Relaxed structures: CdF2

In CdF2, every Cd atom was replaced by Ca or Hg. Each began in the structure of CdF2, and the atoms and the lattice relaxed within its symmetry.

CdF2 (Fm-3m), relaxed in rSCAN (VASP):
{"group": "Fm-3m", "cell": {"a": 5.393}, "sites": [["Cd", "4a", 0, 0, 0], ["F", "8c", 0.25, 0.25, 0.25]]}

CaF2 (Fm-3m), relaxed in rSCAN (VASP):
{"group": "Fm-3m", "cell": {"a": 5.428}, "sites": [["Ca", "4a", 0, 0, 0], ["F", "8c", 0.25, 0.25, 0.25]]}

HgF2 (Fm-3m), relaxed in LDA (VASP):
{"group": "Fm-3m", "cell": {"a": 5.47}, "sites": [["F", "8c", 0.25, 0.25, 0.25], ["Hg", "4a", 0, 0, 0]]}

HgF2 (Fm-3m), relaxed in rSCAN (VASP):
{"group": "Fm-3m", "cell": {"a": 5.553}, "sites": [["F", "8c", 0.25, 0.25, 0.25], ["Hg", "4a", 0, 0, 0]]}

CaF2 (Fm-3m), held on the lattice of CdF2, relaxed in PBEsol (Quantum ESPRESSO):
{"group": "Fm-3m", "cell": {"a": 5.393}, "sites": [["Ca", "4a", 0, 0, 0], ["F", "8c", 0.25, 0.25, 0.25]]}

CaF2 (Fm-3m), held on the lattice of CdF2, relaxed in rSCAN (VASP):
{"group": "Fm-3m", "cell": {"a": 5.393}, "sites": [["Ca", "4a", 0, 0, 0], ["F", "8c", 0.25, 0.25, 0.25]]}
